Relaxed structures: TiW2Al5

In TiW2Al5, every Ti atom was replaced by Nb or Ta. Each began in the structure of TiW2Al5, and the atoms and the lattice relaxed within its symmetry.

TiW2Al5 (P4/mmm), relaxed in optB88-vdW (Quantum ESPRESSO):
{"group": "P4/mmm", "cell": {"a": 3.883, "c": 8.158}, "sites": [["Al", "1c", 0.5, 0.5, 0], ["Al", "4i", 0, 0.5, 0.2505], ["Ti", "1b", 0, 0, 0.5], ["W", "1a", 0, 0, 0], ["W", "1d", 0.5, 0.5, 0.5]]}

TiW2Al5 (P4/mmm), relaxed in TPSS (VASP):
{"group": "P4/mmm", "cell": {"a": 3.86, "c": 8.129}, "sites": [["Al", "1c", 0.5, 0.5, 0], ["Al", "4i", 0, 0.5, 0.2503], ["Ti", "1b", 0, 0, 0.5], ["W", "1a", 0, 0, 0], ["W", "1d", 0.5, 0.5, 0.5]]}

TiW2Al5 (P4/mmm), relaxed in HSE06 (VASP):
{"group": "P4/mmm", "cell": {"a": 3.855, "c": 8.132}, "sites": [["Al", "1c", 0.5, 0.5, 0], ["Al", "4i", 0, 0.5, 0.2514], ["Ti", "1b", 0, 0, 0.5], ["W", "1a", 0, 0, 0], ["W", "1d", 0.5, 0.5, 0.5]]}

NbW2Al5 (P4/mmm), unstable to distortion according to a learned potential, relaxed in PBEsol (VASP):
{"group": "P4/mmm", "cell": {"a": 3.889, "c": 8.118}, "sites": [["Al", "1c", 0.5, 0.5, 0], ["Al", "4i", 0, 0.5, 0.2467], ["Nb", "1b", 0, 0, 0.5], ["W", "1a", 0, 0, 0], ["W", "1d", 0.5, 0.5, 0.5]]}

NbW2Al5 (P4/mmm), unstable to distortion according to a learned potential, relaxed in optB88-vdW (Quantum ESPRESSO):
{"group": "P4/mmm", "cell": {"a": 3.918, "c": 8.176}, "sites": [["Al", "1c", 0.5, 0.5, 0], ["Al", "4i", 0, 0.5, 0.2465], ["Nb", "1b", 0, 0, 0.5], ["W", "1a", 0, 0, 0], ["W", "1d", 0.5, 0.5, 0.5]]}

NbW2Al5 (P4/mmm), unstable to distortion according to a learned potential, relaxed in TPSS (VASP):
{"group": "P4/mmm", "cell": {"a": 3.906, "c": 8.12}, "sites": [["Al", "1c", 0.5, 0.5, 0], ["Al", "4i", 0, 0.5, 0.2462], ["Nb", "1b", 0, 0, 0.5], ["W", "1a", 0, 0, 0], ["W", "1d", 0.5, 0.5, 0.5]]}

TaW2Al5 (P4/mmm), unstable to distortion according to a learned potential, relaxed in PBEsol (VASP):
{"group": "P4/mmm", "cell": {"a": 3.882, "c": 8.157}, "sites": [["Al", "1c", 0.5, 0.5, 0], ["Al", "4i", 0, 0.5, 0.2466], ["Ta", "1b", 0, 0, 0.5], ["W", "1a", 0, 0, 0], ["W", "1d", 0.5, 0.5, 0.5]]}

TaW2Al5 (P4/mmm), unstable to distortion according to a learned potential, relaxed in optB88-vdW (Quantum ESPRESSO):
{"group": "P4/mmm", "cell": {"a": 3.908, "c": 8.218}, "sites": [["Al", "1c", 0.5, 0.5, 0], ["Al", "4i", 0, 0.5, 0.2466], ["Ta", "1b", 0, 0, 0.5], ["W", "1a", 0, 0, 0], ["W", "1d", 0.5, 0.5, 0.5]]}

TaW2Al5 (P4/mmm), unstable to distortion according to a learned potential, relaxed in TPSS (VASP):
{"group": "P4/mmm", "cell": {"a": 3.893, "c": 8.165}, "sites": [["Al", "1c", 0.5, 0.5, 0], ["Al", "4i", 0, 0.5, 0.2465], ["Ta", "1b", 0, 0, 0.5], ["W", "1a", 0, 0, 0], ["W", "1d", 0.5, 0.5, 0.5]]}

TaW2Al5 (P4/mmm), unstable to distortion according to a learned potential, relaxed in HSE06 (VASP):
{"group": "P4/mmm", "cell": {"a": 3.887, "c": 8.154}, "sites": [["Al", "1c", 0.5, 0.5, 0], ["Al", "4i", 0, 0.5, 0.2477], ["Ta", "1b", 0, 0, 0.5], ["W", "1a", 0, 0, 0], ["W", "1d", 0.5, 0.5, 0.5]]}
